Relaxed structures from a DFT study of interstitial F in ZrO2 (P42/nmc)

They can include metastable forms and reference structures, such as a clean host or a free molecule. Learned potentials proposed many of the starting structures, and made any amorphous part.

A periodic cell (FO40Zr20, charge -1), relaxed in r2SCAN:
61
Lattice="3.6008 7.2017 -5.2272 3.6008 7.2017 5.2272 7.2017 -3.6008 -5.2272" pbc="T T T"
O 9.952 2.642 -8.096
O 8.161 4.464 -7.596
Zr 6.381 4.516 -6.556
Zr 9.924 4.397 -6.514
O 10.198 6.223 -5.713
O 9.866 2.613 -5.479
O 6.327 2.747 -5.483
O 6.232 6.295 -5.484
O 13.465 9.953 -5.484
O 8.355 7.907 -5.062
O 8.049 0.819 -4.992
O 8.138 4.54 -4.981
O 11.76 8.099 -4.963
O 4.378 4.535 -4.807
Zr 11.641 6.229 -4.035
Zr 4.469 6.475 -4.023
Zr 8.115 9.679 -4.034
Zr 8.096 2.673 -3.921
F 6.29 8.12 -3.887
Zr 11.688 9.878 -3.937
Zr 8.304 -0.899 -3.836
Zr 4.449 2.737 -3.839
Zr 7.901 6.26 -3.826
O 6.35 -0.79 -3.061
O 9.849 6.183 -3.059
O 6.31 2.632 -2.897
O 2.6 2.658 -2.894
O 9.88 2.753 -2.9
O 9.831 9.94 -2.872
O 6.126 6.028 -2.795
O 6.479 10.216 -2.835
O 4.483 0.943 -2.372
O 8.157 0.929 -2.374
O 8.031 4.464 -2.367
O 8.095 8.022 -2.359
O 11.633 8.129 -2.379
O 4.49 8.162 -2.355
O 4.436 4.202 -2.158
O 8.163 12.022 -2.133
Zr 6.327 0.845 -1.389
Zr 2.698 0.881 -1.376
Zr 9.87 4.514 -1.385
Zr 2.614 4.456 -1.345
Zr 6.291 8.06 -1.269
Zr 9.867 8.166 -1.295
Zr 6.263 4.446 -1.245
Zr 6.33 11.718 -1.247
O 9.596 6.34 -0.486
O 6.324 2.611 -0.261
O 2.765 2.674 -0.284
O 6.346 6.293 -0.261
O 6.245 9.863 -0.291
O 0.628 1.046 0.174
O 8.059 8.178 0.25
O 8.025 4.465 0.276
O 4.532 7.982 0.251
O 4.615 4.43 0.425
Zr 8.157 6.329 1.205
Zr 4.543 6.218 1.398
O 6.396 6.332 2.346
O 4.511 8.051 2.861

A periodic cell (FO40Zr20, charge +1), relaxed in r2SCAN:
61
Lattice="3.6008 7.2017 -5.2272 3.6008 7.2017 5.2272 7.2017 -3.6008 -5.2272" pbc="T T T"
O 9.82 2.605 -8.107
O 8.056 4.511 -7.609
Zr 6.263 4.4 -6.53
Zr 9.817 4.522 -6.52
O 9.964 2.684 -5.489
O 6.277 6.184 -5.48
O 9.792 6.33 -5.481
O 13.451 9.847 -5.494
O 6.303 2.673 -5.434
O 8.058 0.872 -4.995
O 8.123 4.443 -4.979
O 7.867 8.111 -4.968
O 11.679 8.063 -5.017
O 4.461 4.46 -4.937
Zr 11.655 9.872 -3.986
Zr 7.989 -0.975 -3.916
Zr 8.069 2.64 -3.927
Zr 4.487 2.665 -3.916
Zr 4.474 6.24 -3.891
Zr 8.089 6.257 -3.941
Zr 11.671 6.334 -3.907
Zr 8.18 9.744 -3.719
O 6.22 9.729 -2.965
O 6.25 -0.94 -2.86
O 9.879 2.651 -2.851
O 2.685 2.757 -2.93
O 6.297 6.269 -2.883
O 9.866 6.254 -2.867
O 6.289 2.676 -2.838
O 9.966 9.856 -2.772
O 8.075 0.842 -2.388
O 4.459 0.869 -2.354
O 8.117 4.464 -2.391
O 4.408 8.007 -2.352
O 11.606 8.026 -2.419
O 4.503 4.522 -2.284
O 8.108 8.085 -2.332
O 8.058 11.534 -2.306
Zr 2.595 4.566 -1.472
Zr 6.222 8.093 -1.364
Zr 2.688 0.683 -1.336
Zr 6.289 0.905 -1.338
Zr 9.878 4.449 -1.295
Zr 6.351 4.504 -1.341
Zr 6.268 11.657 -1.302
Zr 9.887 8.043 -1.23
F 2.126 2.584 -0.561
O 6.413 6.342 -0.29
O 6.307 9.855 -0.306
O 6.268 2.632 -0.218
O 9.888 6.228 -0.235
O 3.736 3.905 0.211
O 8.07 4.46 0.227
O 4.468 8.151 0.226
O 0.858 0.793 0.278
O 8.18 8.085 0.294
O 4.958 4.652 0.39
Zr 8.036 6.27 1.288
Zr 4.402 6.469 1.336
O 6.232 6.302 2.372
O 4.469 8.066 2.847

A periodic cell (FO40Zr20, charge +3), relaxed in r2SCAN:
61
Lattice="3.6008 7.2017 -5.2272 3.6008 7.2017 5.2272 7.2017 -3.6008 -5.2272" pbc="T T T"
O 9.865 2.642 -8.113
O 8.094 4.508 -7.655
Zr 9.882 4.544 -6.552
Zr 6.303 4.476 -6.512
O 9.968 2.723 -5.488
O 9.868 6.342 -5.451
O 13.278 9.851 -5.512
O 6.299 2.695 -5.392
O 6.246 6.304 -5.388
O 8.157 0.894 -5.064
O 8.11 4.508 -5.063
O 4.431 4.473 -4.966
O 8.013 8.146 -5.042
O 11.745 8.105 -5.037
Zr 8.109 6.318 -4.011
Zr 4.52 2.656 -3.901
Zr 8.102 2.723 -3.943
Zr 11.737 6.341 -3.922
Zr 11.633 9.931 -3.935
Zr 8.005 -0.733 -3.743
Zr 4.641 6.134 -3.719
Zr 8.178 9.782 -3.701
O 9.902 2.743 -2.886
O 9.876 6.273 -2.861
O 6.258 -0.901 -2.788
O 6.309 2.688 -2.801
O 6.405 6.324 -2.756
O 6.273 9.871 -2.769
O 2.717 2.739 -2.724
O 9.949 9.922 -2.725
O 8.058 4.474 -2.502
O 4.485 8.06 -2.511
O 11.6 8.072 -2.47
O 4.542 0.902 -2.438
O 8.107 0.897 -2.41
O 8.129 8.125 -2.367
O 4.54 4.557 -2.341
O 8.105 11.651 -2.341
Zr 2.797 0.732 -1.48
Zr 9.829 4.622 -1.524
Zr 2.56 4.662 -1.509
Zr 6.306 0.947 -1.268
Zr 6.372 4.471 -1.29
Zr 6.263 8.06 -1.31
Zr 6.353 11.537 -1.304
Zr 9.896 8.086 -1.214
O 6.33 2.676 -0.155
O 6.263 6.298 -0.189
O 9.99 6.253 -0.184
O 6.323 9.833 -0.158
O 7.218 14.33 -0.061
F 1.803 1.818 -0.012
O 3.599 3.654 0.04
O 8.076 4.523 0.154
O 8.141 8.061 0.226
O 4.476 8.162 0.152
O 4.727 4.547 0.281
Zr 8.093 6.253 1.268
Zr 4.448 6.462 1.304
O 6.295 6.302 2.412
O 4.529 8.13 2.764

A periodic cell (FO40Zr20, atomic moments summing to 0.9 μB), relaxed in r2SCAN:
61
Lattice="3.6008 7.2017 -5.2272 3.6008 7.2017 5.2272 7.2017 -3.6008 -5.2272" pbc="T T T"
O 9.833 2.668 -8.084
O 8.082 4.55 -7.553
Zr 6.28 4.443 -6.547
Zr 9.864 4.47 -6.502
O 10.024 2.619 -5.474
O 6.271 6.221 -5.473
O 9.852 6.301 -5.468
O 13.429 9.86 -5.489
O 6.293 2.718 -5.43
O 8.036 0.926 -4.963
O 11.734 8.029 -4.99
O 7.945 8.077 -4.963
O 8.159 4.445 -4.94
O 4.434 4.48 -4.933
Zr 11.671 9.846 -3.967
Zr 7.982 -0.938 -3.933
Zr 4.486 2.688 -3.934
Zr 8.038 2.672 -3.863
Zr 4.496 6.242 -3.867
Zr 8.104 6.272 -3.922
Zr 11.663 6.289 -3.916
Zr 8.168 9.862 -3.793
O 2.694 2.744 -2.952
O 6.232 9.794 -3.022
O 6.258 -0.927 -2.857
O 9.86 2.612 -2.858
O 9.88 6.223 -2.852
O 6.326 6.323 -2.887
O 6.251 2.694 -2.818
O 9.969 9.92 -2.782
O 8.047 0.854 -2.363
O 11.597 8.077 -2.44
O 4.456 0.874 -2.349
O 8.089 4.445 -2.323
O 4.512 4.622 -2.315
O 4.443 8.048 -2.324
O 8.139 8.126 -2.348
O 8.056 11.587 -2.283
Zr 2.591 4.544 -1.463
Zr 6.275 8.093 -1.376
Zr 2.683 0.741 -1.333
Zr 6.257 0.871 -1.315
Zr 6.294 4.474 -1.252
Zr 9.876 4.474 -1.273
Zr 6.246 11.684 -1.293
Zr 9.885 8.1 -1.236
F 1.661 2.59 -0.791
O 6.45 6.367 -0.302
O 6.318 9.852 -0.338
O 6.375 2.593 -0.223
O 3.646 3.339 -0.227
O 9.845 6.268 -0.233
O 0.817 0.798 0.327
O 8.091 4.471 0.284
O 4.481 8.106 0.256
O 8.185 8.114 0.293
O 5.101 4.58 0.53
Zr 8.053 6.281 1.293
Zr 4.422 6.369 1.339
O 6.263 6.328 2.397
O 4.455 7.985 2.855

A periodic cell (FO40Zr20, charge +2, atomic moments summing to 0.9 μB), relaxed in r2SCAN:
61
Lattice="3.6008 7.2017 -5.2272 3.6008 7.2017 5.2272 7.2017 -3.6008 -5.2272" pbc="T T T"
O 9.839 2.624 -8.119
O 8.075 4.499 -7.614
Zr 6.312 4.376 -6.51
Zr 9.845 4.52 -6.528
O 10.058 2.675 -5.505
O 9.759 6.334 -5.492
O 13.408 9.87 -5.503
O 6.266 2.637 -5.412
O 6.296 6.163 -5.447
O 11.663 8.08 -5.053
O 8.096 0.882 -5.032
O 8.137 4.398 -4.99
O 7.879 8.09 -4.97
O 4.449 4.469 -4.895
Zr 8.101 6.217 -3.953
Zr 11.663 9.892 -3.999
Zr 7.991 -0.977 -3.94
Zr 4.475 2.643 -3.93
Zr 8.071 2.61 -3.907
Zr 4.511 6.246 -3.876
Zr 11.671 6.377 -3.917
Zr 8.193 9.669 -3.691
O 2.681 2.831 -2.969
O 6.241 9.8 -3.014
O 6.244 -0.922 -2.867
O 9.902 2.648 -2.871
O 9.872 6.246 -2.867
O 6.315 6.272 -2.852
O 6.286 2.682 -2.831
O 9.975 9.855 -2.76
O 11.592 8.063 -2.454
O 4.44 0.892 -2.364
O 8.062 0.853 -2.414
O 8.111 4.46 -2.391
O 4.437 8.057 -2.386
O 8.106 8.065 -2.326
O 4.515 4.529 -2.237
O 8.08 11.505 -2.215
Zr 2.576 4.59 -1.504
Zr 2.692 0.657 -1.314
Zr 6.277 0.911 -1.342
Zr 6.38 4.478 -1.337
Zr 9.908 4.455 -1.306
Zr 6.233 8.074 -1.339
Zr 6.245 11.674 -1.313
Zr 9.897 8.036 -1.235
F 2.131 2.584 -0.603
O 6.317 9.864 -0.338
O 6.26 2.65 -0.206
O 9.905 6.231 -0.228
O 6.212 6.312 -0.24
O 3.786 3.842 0.139
O 0.864 0.777 0.244
O 8.029 4.502 0.215
O 4.447 8.224 0.188
O 8.092 8.041 0.263
O 4.856 4.534 0.659
Zr 8.037 6.269 1.32
Zr 4.439 6.568 1.308
O 6.231 6.281 2.399
O 4.493 8.09 2.817

A periodic cell (FO40Zr20, charge +3), relaxed in r2SCAN:
61
Lattice="3.6008 7.2017 -5.2272 3.6008 7.2017 5.2272 7.2017 -3.6008 -5.2272" pbc="T T T"
O 9.858 2.857 -8.031
O 8.078 4.564 -7.642
Zr 9.878 4.651 -6.616
Zr 6.294 4.629 -6.538
O 9.914 2.77 -5.543
O 6.286 2.74 -5.4
O 9.945 6.365 -5.43
O 6.237 6.406 -5.335
O 8.132 0.975 -5.058
O 8.045 4.587 -5.079
O 11.742 8.199 -5.049
O 4.796 4.381 -4.9
O 8.149 8.148 -4.926
O 9.871 2.804 -4.084
Zr 8.069 -0.805 -3.966
Zr 7.783 2.78 -3.961
Zr 11.665 6.356 -4.003
Zr 8.072 6.31 -3.922
Zr 8.071 9.933 -3.909
Zr 4.347 2.585 -3.789
Zr 11.604 9.945 -3.805
Zr 4.567 6.491 -3.682
O 6.301 -0.884 -2.809
O 2.581 2.733 -2.765
O 9.896 6.351 -2.814
O 6.266 9.954 -2.831
O 9.843 10.05 -2.772
O 6.166 2.75 -2.729
O 6.363 6.37 -2.697
O 8.015 0.977 -2.496
O 8.062 4.519 -2.472
O 11.657 8.201 -2.429
O 4.448 0.98 -2.285
O 4.444 4.604 -2.335
O 4.54 8.167 -2.349
O 8.106 8.216 -2.312
O 8.016 11.914 -2.343
F 9.576 2.778 -1.468
Zr 6.169 11.528 -1.427
Zr 2.601 0.885 -1.277
Zr 2.643 4.424 -1.309
Zr 6.243 4.49 -1.328
Zr 9.875 4.803 -1.349
Zr 9.898 8.226 -1.319
Zr 6.264 0.999 -1.235
Zr 6.342 8.084 -1.214
O 2.618 2.669 -0.192
O 9.867 6.487 -0.182
O 6.326 9.929 -0.16
O 6.319 2.777 -0.142
O 6.361 6.228 -0.13
O 0.656 0.922 0.238
O 4.444 4.504 0.234
O 8.348 4.452 0.227
O 4.591 8.129 0.233
O 8.005 8.1 0.321
O 7.199 12.394 0.256
Zr 8.171 6.24 1.309
Zr 4.757 6.311 1.293
O 6.395 6.334 2.496
O 4.43 7.986 2.831

A periodic cell (FO40Zr20, charge +3), relaxed in r2SCAN:
61
Lattice="3.6008 7.2017 -5.2272 3.6008 7.2017 5.2272 7.2017 -3.6008 -5.2272" pbc="T T T"
O 9.945 2.75 -8.088
O 8.129 4.56 -7.581
Zr 10.007 4.513 -6.66
Zr 6.218 4.636 -6.713
F 7.114 3.166 -5.546
O 9.653 6.229 -5.521
O 6.543 6.264 -5.494
O 9.821 2.784 -5.424
O 13.539 9.806 -5.428
O 5.394 1.625 -5.161
O 8.094 0.846 -5.115
O 4.681 4.452 -5.056
O 11.617 8.053 -5.064
O 8.109 8.247 -5.081
Zr 8.139 -0.976 -4.006
Zr 11.757 6.276 -3.986
Zr 11.707 9.849 -3.959
Zr 4.531 6.231 -3.931
Zr 8.102 6.586 -3.916
Zr 8.123 9.981 -3.926
Zr 8.158 2.428 -3.824
Zr 4.446 2.803 -3.753
O 8.202 4.518 -3.709
O 6.349 -0.914 -2.895
O 6.293 6.32 -2.85
O 9.979 6.395 -2.905
O 6.318 9.883 -2.875
O 2.655 2.665 -2.814
O 9.912 2.682 -2.789
O 6.344 2.752 -2.821
O 9.917 9.908 -2.814
O 4.528 8.126 -2.499
O 11.815 8.157 -2.504
O 8.058 11.709 -2.469
O 8.113 0.839 -2.429
O 4.524 0.911 -2.435
O 4.467 4.492 -2.413
O 8.127 8.103 -2.427
O 8.164 4.607 -2.258
Zr 10.065 7.946 -1.521
Zr 6.285 8.092 -1.383
Zr 2.757 0.921 -1.344
Zr 6.271 0.893 -1.314
Zr 10.062 4.392 -1.253
Zr 6.229 4.509 -1.26
Zr 2.682 4.562 -1.26
Zr 6.303 11.64 -1.33
O 2.669 2.715 -0.262
O 9.944 6.233 -0.277
O 6.235 6.306 -0.251
O 6.31 2.728 -0.219
O 6.329 9.92 -0.22
O 0.972 0.797 0.148
O 4.484 8.145 0.112
O 4.462 4.543 0.177
O 8.124 4.459 0.199
O 7.846 7.942 0.198
Zr 4.478 6.382 1.248
Zr 8.167 6.153 1.347
O 6.293 6.268 2.34
O 4.527 8.063 2.767

A periodic cell (FO40Zr20, charge +2, atomic moments summing to 0.9 μB), relaxed in r2SCAN:
61
Lattice="3.6008 7.2017 -5.2272 3.6008 7.2017 5.2272 7.2017 -3.6008 -5.2272" pbc="T T T"
O 9.922 2.634 -8.089
O 8.18 4.51 -7.659
Zr 6.364 4.479 -6.63
Zr 9.911 4.488 -6.54
O 6.312 2.685 -5.541
O 9.919 2.71 -5.49
O 13.476 9.857 -5.479
O 6.386 6.222 -5.419
O 9.878 6.276 -5.435
O 4.556 4.567 -5.112
O 8.136 0.844 -5.032
O 8.11 4.403 -5.045
O 11.689 8.041 -5.048
O 8.018 8.058 -4.496
Zr 4.644 2.768 -4.151
Zr 8.133 -0.948 -3.945
Zr 8.133 2.619 -3.941
Zr 8.026 6.09 -3.911
Zr 4.512 6.246 -3.889
Zr 11.483 6.26 -3.945
Zr 11.724 9.83 -3.922
Zr 8.124 10.027 -3.93
O 2.534 3.093 -3.02
O 6.367 -0.839 -2.884
O 3.291 1.875 -2.881
O 6.281 2.405 -2.924
O 9.94 2.747 -2.894
O 6.319 9.87 -2.908
O 9.927 10.023 -2.93
O 6.294 6.287 -2.801
O 9.806 6.251 -2.811
O 4.562 4.427 -2.453
O 8.12 11.721 -2.453
O 8.242 0.889 -2.429
O 8.022 4.378 -2.418
O 4.489 8.088 -2.389
O 11.64 8.152 -2.404
O 8.128 8.148 -2.244
F 4.572 0.368 -1.773
Zr 6.548 0.881 -1.34
Zr 9.838 4.401 -1.342
Zr 2.71 4.53 -1.322
Zr 6.252 4.501 -1.279
Zr 6.255 8.09 -1.323
Zr 6.4 11.663 -1.33
Zr 2.55 0.791 -1.186
Zr 9.949 7.984 -1.238
O 6.211 2.635 -0.298
O 2.779 2.665 -0.347
O 6.479 9.869 -0.329
O 9.969 6.174 -0.246
O 6.336 6.301 -0.225
O 0.963 0.82 0.246
O 8.076 4.442 0.198
O 4.501 4.56 0.167
O 4.529 8.124 0.211
O 8.276 8.009 0.317
Zr 8.14 6.185 1.274
Zr 4.548 6.332 1.296
O 6.325 6.287 2.38
O 4.482 8.154 2.847

A periodic cell (FO40Zr20, charge +2, atomic moments summing to 0.9 μB), relaxed in r2SCAN:
61
Lattice="3.6008 7.2017 -5.2272 3.6008 7.2017 5.2272 7.2017 -3.6008 -5.2272" pbc="T T T"
O 9.881 2.707 -8.106
O 8.006 4.382 -7.562
Zr 9.898 4.307 -6.565
Zr 6.276 4.465 -6.428
O 9.701 6.235 -5.951
O 13.884 10.031 -5.531
O 9.863 2.596 -5.445
O 6.302 2.658 -5.391
O 6.3 6.239 -5.386
O 12.692 9.235 -5.358
O 4.477 4.429 -4.975
O 8.104 8.045 -4.958
O 8.088 0.847 -4.913
O 8.123 4.448 -4.928
F 11.017 7.878 -4.687
Zr 8.128 -0.934 -3.883
Zr 4.514 2.699 -3.865
Zr 8.102 2.655 -3.891
Zr 8.014 6.252 -3.88
Zr 8.107 9.851 -3.937
Zr 11.786 6.124 -3.769
Zr 4.53 6.282 -3.845
Zr 11.562 9.975 -3.729
O 6.244 -1.081 -2.946
O 9.869 6.185 -2.94
O 2.732 2.635 -2.763
O 9.872 2.571 -2.842
O 6.291 2.662 -2.789
O 6.302 6.231 -2.777
O 6.339 9.858 -2.799
O 9.807 9.784 -2.744
O 4.489 0.843 -2.361
O 8.177 11.663 -2.409
O 8.044 0.73 -2.277
O 8.065 4.448 -2.333
O 4.488 4.483 -2.34
O 4.528 8.031 -2.321
O 8.074 7.99 -2.31
O 11.703 8.06 -2.31
Zr 6.391 11.55 -1.457
Zr 6.229 1.009 -1.316
Zr 2.693 4.422 -1.26
Zr 6.278 4.502 -1.25
Zr 9.823 4.63 -1.342
Zr 9.887 8.116 -1.274
Zr 2.687 0.84 -1.228
Zr 6.304 8.087 -1.25
O 2.727 2.667 -0.18
O 6.262 6.293 -0.171
O 9.884 6.313 -0.231
O 6.102 9.913 -0.168
O 6.275 2.725 -0.149
O 1.003 0.891 0.313
O 4.488 4.469 0.265
O 8.122 4.492 0.285
O 4.347 8.057 0.297
O 8.018 8.124 0.279
Zr 4.461 6.237 1.345
Zr 7.983 6.32 1.321
O 6.259 6.316 2.441
O 4.482 8.11 2.91

A periodic cell (FO40Zr20, charge +1), relaxed in r2SCAN:
61
Lattice="3.6008 7.2017 -5.2272 3.6008 7.2017 5.2272 7.2017 -3.6008 -5.2272" pbc="T T T"
O 9.884 2.534 -8.052
O 8.188 4.51 -7.574
Zr 9.912 4.515 -6.474
Zr 6.324 4.598 -6.469
O 6.328 2.704 -5.665
O 9.944 2.697 -5.441
O 6.324 6.342 -5.408
O 9.972 6.297 -5.424
O 13.52 9.928 -5.447
O 8.122 4.516 -4.962
O 8.138 8.07 -4.992
O 8.084 0.894 -4.892
O 4.543 4.503 -4.908
O 11.872 8.056 -4.852
Zr 11.83 9.983 -4.044
Zr 8.113 -0.898 -3.889
Zr 4.527 2.692 -3.905
Zr 8.157 2.697 -3.916
Zr 11.764 6.22 -3.908
Zr 4.527 6.31 -3.875
Zr 8.139 6.292 -3.866
Zr 8.018 9.8 -3.949
O 10.15 9.095 -3.113
O 9.809 10.515 -3.107
O 6.353 2.707 -2.956
O 6.351 -0.892 -2.804
O 2.768 2.673 -2.846
O 9.905 2.777 -2.85
O 6.325 6.289 -2.829
O 9.953 6.346 -2.813
O 6.314 9.914 -2.825
O 8.156 4.556 -2.364
O 4.558 0.896 -2.342
O 8.151 0.912 -2.28
O 4.584 4.475 -2.312
O 4.489 8.041 -2.33
O 8.06 8.091 -2.317
O 8.083 11.897 -2.243
F 11.81 7.782 -2.093
Zr 2.756 0.896 -1.294
Zr 6.345 0.877 -1.296
Zr 6.398 4.512 -1.303
Zr 9.967 4.495 -1.314
Zr 6.269 8.045 -1.274
Zr 2.9 4.514 -1.208
Zr 9.815 8.004 -1.172
Zr 6.322 11.665 -1.232
O 6.43 2.688 -0.35
O 2.763 2.679 -0.201
O 9.959 6.242 -0.172
O 6.308 6.28 -0.197
O 6.386 9.84 -0.229
O 8.147 4.555 0.209
O 0.935 0.897 0.293
O 4.485 4.469 0.298
O 4.542 8.076 0.287
O 8.203 8.059 0.282
Zr 4.53 6.262 1.386
Zr 8.154 6.281 1.382
O 6.364 6.311 2.416
O 4.556 8.102 2.887

A periodic cell (FO40Zr20, charge -1), relaxed in r2SCAN:
61
Lattice="3.6008 7.2017 -5.2272 3.6008 7.2017 5.2272 7.2017 -3.6008 -5.2272" pbc="T T T"
O 9.851 2.62 -8.098
O 8.098 4.476 -7.551
Zr 6.321 4.547 -6.499
Zr 9.883 4.481 -6.508
O 6.181 2.752 -5.553
O 9.944 2.667 -5.46
O 6.355 6.332 -5.466
O 9.914 6.27 -5.469
O 13.509 9.914 -5.467
O 7.907 0.98 -5.009
O 8.112 4.463 -4.928
O 4.491 4.566 -4.94
O 8.154 8.135 -4.934
O 11.753 8.063 -4.938
Zr 8.146 -0.777 -3.956
Zr 4.563 2.751 -3.963
Zr 8.21 2.698 -3.862
Zr 8.122 6.316 -3.867
Zr 11.742 6.271 -3.885
Zr 4.479 6.359 -3.857
Zr 8.002 9.937 -3.892
Zr 11.656 9.877 -3.941
O 6.37 -0.961 -2.865
O 2.763 2.705 -2.929
O 6.349 2.714 -2.928
O 6.308 6.229 -2.878
O 9.945 6.242 -2.878
O 6.252 9.406 -2.941
O 9.866 9.825 -2.925
O 9.979 2.901 -2.792
O 4.548 0.852 -2.333
O 8.104 0.89 -2.298
O 4.513 4.483 -2.336
O 8.138 4.52 -2.314
O 8.13 7.937 -2.3
O 11.709 8.045 -2.341
O 8.139 11.656 -2.299
O 4.451 7.846 -2.208
Zr 2.71 4.517 -1.364
Zr 2.759 0.902 -1.307
Zr 6.315 0.866 -1.272
Zr 6.335 4.494 -1.307
Zr 9.949 4.539 -1.276
Zr 6.311 8.065 -1.28
Zr 9.904 8.132 -1.304
Zr 6.323 11.771 -1.279
O 6.343 9.926 -0.351
O 2.709 2.718 -0.326
O 6.446 2.663 -0.325
O 6.39 6.273 -0.242
O 9.883 6.33 -0.243
O 4.737 4.467 0.231
O 0.879 0.939 0.339
O 8.147 4.495 0.307
O 4.565 8.065 0.343
O 8.099 8.116 0.301
Zr 4.528 6.229 1.299
Zr 8.139 6.308 1.305
F 2.708 4.346 1.473
O 6.306 6.29 2.365
O 4.58 8.185 2.96

A periodic cell (FO40Zr20, charge +2, atomic moments summing to 0.9 μB), relaxed in r2SCAN:
61
Lattice="3.6008 7.2017 -5.2272 3.6008 7.2017 5.2272 7.2017 -3.6008 -5.2272" pbc="T T T"
O 9.863 2.928 -8.201
O 8.08 4.589 -7.628
Zr 6.32 4.589 -6.567
Zr 9.883 4.603 -6.604
O 9.929 2.746 -5.642
O 6.403 2.735 -5.508
O 9.915 6.362 -5.469
O 6.265 6.39 -5.384
O 8.136 0.938 -5.037
O 8.109 4.576 -5.046
O 11.693 8.155 -5.035
O 4.901 4.36 -4.865
O 8.141 8.146 -4.935
Zr 8.047 -0.831 -3.964
Zr 7.895 2.769 -3.972
Zr 8.102 6.322 -3.953
Zr 11.664 6.38 -4
Zr 8.078 9.93 -3.907
Zr 11.633 9.962 -3.928
Zr 4.361 2.608 -3.796
Zr 4.602 6.473 -3.716
O 9.85 2.6 -3.367
O 6.283 -0.884 -2.853
O 6.253 9.991 -2.869
O 9.888 10.024 -2.866
O 2.591 2.705 -2.799
O 6.19 2.763 -2.821
O 9.899 6.355 -2.841
O 6.4 6.372 -2.742
O 7.985 0.958 -2.458
O 8.087 4.501 -2.443
O 4.557 8.156 -2.352
O 11.704 8.216 -2.43
O 4.44 0.958 -2.309
O 4.439 4.633 -2.327
O 8.112 8.248 -2.319
O 8.064 11.812 -2.302
Zr 6.181 11.596 -1.472
Zr 9.935 8.228 -1.351
Zr 2.589 0.883 -1.299
Zr 6.259 0.978 -1.275
Zr 2.656 4.442 -1.276
Zr 6.276 4.526 -1.317
Zr 9.85 4.779 -1.345
Zr 6.348 8.116 -1.235
F 9.373 2.803 -0.858
O 2.633 2.658 -0.217
O 6.314 2.765 -0.226
O 6.276 6.307 -0.195
O 9.868 6.463 -0.233
O 6.33 9.961 -0.221
O 0.677 0.91 0.234
O 8.145 4.579 0.222
O 4.529 8.162 0.248
O 7.293 12.334 0.226
O 4.459 4.499 0.255
O 8.032 8.136 0.301
Zr 4.601 6.334 1.27
Zr 8.1 6.306 1.329
O 6.315 6.344 2.426
O 4.402 8.006 2.863
